Relaxed structures: HfSiO4

In HfSiO4, one Si atom in 6 was replaced by Mg or Cd. All runs used one cell of 36 atoms, in which the atoms and the lattice relaxed.

Mg substituting for Si in HfSiO4 (I41/amd), 1 in 6, spin-polarized, relaxed in r2SCAN (VASP):
{"group": "I-4m2", "cell": {"a": 6.573, "c": 18.312}, "sites": [["Hf", "2b", 0, 0, 0.5], ["Hf", "2c", 0, 0.5, 0.25], ["Hf", "4e", 0, 0, 0.1593], ["Hf", "4f", 0, 0.5, 0.5831], ["Mg", "2d", 0, 0.5, 0.75], ["O", "8i", 0, 0.1838, 0.6079], ["O", "8i", 0, 0.1862, 0.2725], ["O", "8i", 0, 0.1864, 0.9433], ["O", "8i", 0, 0.3048, 0.8219], ["O", "8i", 0, 0.313, 0.4764], ["O", "8i", 0, 0.3161, 0.142], ["Si", "2a", 0, 0, 0], ["Si", "4e", 0, 0, 0.3313], ["Si", "4f", 0, 0.5, 0.0824]]}

Mg substituting for Si in HfSiO4 (I41/amd), 1 in 6, spin-polarized, relaxed in PBEsol (VASP):
{"group": "I-4m2", "cell": {"a": 6.579, "c": 18.274}, "sites": [["Hf", "2b", 0, 0, 0.5], ["Hf", "2c", 0, 0.5, 0.25], ["Hf", "4e", 0, 0, 0.1605], ["Hf", "4f", 0, 0.5, 0.5836], ["Mg", "2d", 0, 0.5, 0.75], ["O", "8i", 0, 0.1834, 0.6069], ["O", "8i", 0, 0.1861, 0.272], ["O", "8i", 0, 0.1869, 0.9429], ["O", "8i", 0, 0.3046, 0.8225], ["O", "8i", 0, 0.313, 0.4769], ["O", "8i", 0, 0.3163, 0.143], ["Si", "2a", 0, 0, 0], ["Si", "4e", 0, 0, 0.3316], ["Si", "4f", 0, 0.5, 0.0825]]}

Cd substituting for Si in HfSiO4 (I41/amd), 1 in 6, spin-polarized, relaxed in r2SCAN (VASP):
36
Lattice="-6.6116 0.0392 -0.0094 0.0392 -6.6116 0.0094 3.2994 3.273 9.104" pbc="T T T"
Si -3.208 -3.28 0.049
O -4.492 0.118 0.341
O -2.07 0.046 0.419
O -4.45 -3.364 1.117
O -2.024 -3.308 1.187
O 0.2 -1.521 1.347
Si -3.318 0.069 1.46
Hf 0.065 -3.615 1.625
O 0.011 -5.545 1.813
O -3.297 -5.368 2.624
O -3.263 -1.162 2.564
Hf -3.289 -3.284 3.043
Cd -0.627 -0.622 3.043
O -1.166 -3.259 3.523
O 1.239 -3.331 3.472
O 1.062 -0.024 4.283
Hf -3.62 0.07 4.462
Si 0.064 -3.313 4.627
O -1.525 0.205 4.739
O -3.313 -2.019 4.9
O -3.368 -4.445 4.97
O 0.114 -4.487 5.746
O 0.041 -2.065 5.668
Si -3.284 -3.203 6.038
Hf 0.08 0.028 6.147
O 2.203 -0.027 6.467
O -1.878 -0.098 6.791
O -2.033 -3.196 7.097
O 2.129 -3.16 7.153
Hf 0.063 -3.271 7.6
Si -3.266 0.051 7.591
O 0.174 -1.205 8.047
O 0.099 1.244 8.094
O -3.415 1.439 8.39
O -3.305 -1.092 8.724
Hf -3.249 -3.215 9.044

Cd substituting for Si in HfSiO4 (I41/amd), 1 in 6, spin-polarized, relaxed in PBEsol (VASP):
36
Lattice="-6.6066 0.039 -0.0129 0.039 -6.6066 0.0129 3.3018 3.2659 9.1086" pbc="T T T"
Si -3.209 -3.273 0.05
O -4.498 0.117 0.331
O -2.073 0.049 0.4
O -4.455 -3.352 1.127
O -2.025 -3.302 1.201
O 0.178 -1.505 1.354
Si -3.317 0.069 1.456
Hf 0.062 -3.591 1.639
O 0.003 -5.532 1.815
O -3.297 -5.361 2.631
O -3.267 -1.164 2.57
Hf -3.282 -3.281 3.045
Cd -0.609 -0.608 3.045
O -1.166 -3.266 3.52
O 1.244 -3.335 3.472
O 1.073 -0.035 4.288
Hf -3.592 0.064 4.451
Si 0.067 -3.316 4.634
O -1.506 0.179 4.736
O -3.303 -2.023 4.889
O -3.353 -4.453 4.963
O 0.048 -2.071 5.69
O 0.116 -4.496 5.759
Si -3.275 -3.207 6.039
Hf 0.084 0.019 6.149
O 2.208 -0.04 6.454
O -1.861 -0.118 6.81
O -2.025 -3.194 7.111
O 2.129 -3.157 7.165
Hf 0.065 -3.275 7.606
Si -3.264 0.043 7.593
O 0.182 -1.21 8.046
O 0.106 1.243 8.087
O -3.424 1.446 8.376
O -3.307 -1.093 8.744
Hf -3.249 -3.216 9.05
